Ba4AlSn3 (Pmm2)

The starting structure is that of Ba4GaSn3 (Pmm2), with Ga replaced by Al.

How was it computed?
VASP relaxed the cell in PBE, with PBE PAW potentials (Al, Sn_d, Ba_sv_GW), a 520 eV cutoff, Gaussian smearing of 0.1 eV. A copy was also relaxed with the machine-learned potential PET-MAD-S 1.6.

Computing times, on virtual CPUs of a shared server
Method | k-points | One run
PBE (VASP) | 8×7×3 | 3.5 min on 4 CPUs
revTPSS (VASP) | 8×7×3 | 41 min on 2 CPUs
PET-MAD-S 1.6 | n/a | under 1 s on 1 CPU
One run is the wall time to compute the 8-atom cell from scratch, at fixed geometry with those k-points, plus any analysis of its bands, orbitals and charges, which differs between methods.

The density of states is a broadened average over interpolated bands, and can be 20% or more from the value at the Fermi level itself.

Where are the atoms?
{"space_group": "Pmm2 (No. 25)", "abc_angstrom": [4.695, 5.289, 12.814], "angles": [90, 90, 90], "sites": [["Al", "1a", 0, 0, 0.0637], ["Sn", "1b", 0, 0.5, 0.5724], ["Sn", "1d", 0.5, 0.5, 0.4286], ["Sn", "1c", 0.5, 0, 0.9337], ["Ba", "1a", 0, 0, 0.363], ["Ba", "1b", 0, 0.5, 0.8637], ["Ba", "1d", 0.5, 0.5, 0.1375], ["Ba", "1c", 0.5, 0, 0.6374]]}

What does the calculation predict?
Method | Formation energy (eV/atom) | Volume per atom (Å³) | Bulk modulus (GPa) | Density of states at E_F (states/eV per atom)
PBE | −0.586 | 39.77 | n/a | 0.58
PET-MAD-S 1.6 | −0.721 | 39.22 | 28 | n/a

It has no band gap in PBE.

What is known of its stability?
At 0 K, PET-MAD-S 1.6 finds no imaginary vibration in a supercell of 32 atoms.